Relaxed structures: Li6CdZn

Biaxial strain was applied to Li6CdZn in the (0001) plane. Positive strain is tensile. Indices refer to the conventional cell of the ordered crystal (R-3m). On the cubic axes of the simpler crystal in which Zn and Cd aren't told apart, (0001) is of the type {111}. The atoms and the rest of the lattice relaxed, so that the only stress is the imposed one.

Li6CdZn (R-3m), relaxed in LDA (VASP):
{"group": "R-3m", "cell": {"a": 4.479, "c": 21.942}, "sites": [["Cd", "3a", 0, 0, 0], ["Li", "6c", 0, 0, 0.1285], ["Li", "6c", 0, 0, 0.2526], ["Li", "6c", 0, 0, 0.3789], ["Zn", "3b", 0, 0, 0.5]]}

Li6CdZn (R-3m), relaxed in TPSS (VASP):
{"group": "R-3m", "cell": {"a": 4.607, "c": 22.567}, "sites": [["Cd", "3a", 0, 0, 0], ["Li", "6c", 0, 0, 0.1283], ["Li", "6c", 0, 0, 0.2521], ["Li", "6c", 0, 0, 0.3787], ["Zn", "3b", 0, 0, 0.5]]}

Li6CdZn (R-3m), -1.2% biaxial strain in the (0001) plane, relaxed in PBEsol (Quantum ESPRESSO):
{"group": "R-3m", "cell": {"a": 4.503, "c": 22.501}, "sites": [["Cd", "3a", 0, 0, 0], ["Li", "6c", 0, 0, 0.1282], ["Li", "6c", 0, 0, 0.2519], ["Li", "6c", 0, 0, 0.3788], ["Zn", "3b", 0, 0, 0.5]]}

Li6CdZn (R-3m), -1.2% biaxial strain in the (0001) plane, relaxed in TPSS (VASP):
{"group": "R-3m", "cell": {"a": 4.551, "c": 22.72}, "sites": [["Cd", "3a", 0, 0, 0], ["Li", "6c", 0, 0, 0.1282], ["Li", "6c", 0, 0, 0.2517], ["Li", "6c", 0, 0, 0.3789], ["Zn", "3b", 0, 0, 0.5]]}

Li6CdZn (R-3m), -2.4% biaxial strain in the (0001) plane, relaxed in PBEsol (Quantum ESPRESSO):
{"group": "R-3m", "cell": {"a": 4.448, "c": 22.661}, "sites": [["Cd", "3a", 0, 0, 0], ["Li", "6c", 0, 0, 0.1281], ["Li", "6c", 0, 0, 0.2515], ["Li", "6c", 0, 0, 0.3789], ["Zn", "3b", 0, 0, 0.5]]}

Li6CdZn (R-3m), -2.4% biaxial strain in the (0001) plane, relaxed in TPSS (VASP):
{"group": "R-3m", "cell": {"a": 4.496, "c": 22.882}, "sites": [["Cd", "3a", 0, 0, 0], ["Li", "6c", 0, 0, 0.1281], ["Li", "6c", 0, 0, 0.2514], ["Li", "6c", 0, 0, 0.379], ["Zn", "3b", 0, 0, 0.5]]}

Li6CdZn (R-3m), -3.6% biaxial strain in the (0001) plane, relaxed in PBEsol (Quantum ESPRESSO):
{"group": "R-3m", "cell": {"a": 4.393, "c": 22.805}, "sites": [["Cd", "3a", 0, 0, 0], ["Li", "6c", 0, 0, 0.1281], ["Li", "6c", 0, 0, 0.2511], ["Li", "6c", 0, 0, 0.3791], ["Zn", "3b", 0, 0, 0.5]]}

Li6CdZn (R-3m), -3.6% biaxial strain in the (0001) plane, relaxed in LDA (VASP):
{"group": "R-3m", "cell": {"a": 4.318, "c": 22.415}, "sites": [["Cd", "3a", 0, 0, 0], ["Li", "6c", 0, 0, 0.1282], ["Li", "6c", 0, 0, 0.2514], ["Li", "6c", 0, 0, 0.3793], ["Zn", "3b", 0, 0, 0.5]]}

Li6CdZn (R-3m), -3.6% biaxial strain in the (0001) plane, relaxed in TPSS (VASP):
{"group": "R-3m", "cell": {"a": 4.44, "c": 23.057}, "sites": [["Cd", "3a", 0, 0, 0], ["Li", "6c", 0, 0, 0.128], ["Li", "6c", 0, 0, 0.2509], ["Li", "6c", 0, 0, 0.3792], ["Zn", "3b", 0, 0, 0.5]]}

Li6CdZn (R-3m), -3.6% biaxial strain in the (0001) plane, other dimensions held, relaxed in PBEsol (Quantum ESPRESSO):
{"group": "R-3m", "cell": {"a": 4.393, "c": 22.321}, "sites": [["Cd", "3a", 0, 0, 0], ["Li", "6c", 0, 0, 0.1282], ["Li", "6c", 0, 0, 0.2514], ["Li", "6c", 0, 0, 0.3791], ["Zn", "3b", 0, 0, 0.5]]}

Li6CdZn (R-3m), -3.6% biaxial strain in the (0001) plane, other dimensions held, relaxed in TPSS (VASP):
{"group": "R-3m", "cell": {"a": 4.44, "c": 22.565}, "sites": [["Cd", "3a", 0, 0, 0], ["Li", "6c", 0, 0, 0.1282], ["Li", "6c", 0, 0, 0.2513], ["Li", "6c", 0, 0, 0.3791], ["Zn", "3b", 0, 0, 0.5]]}
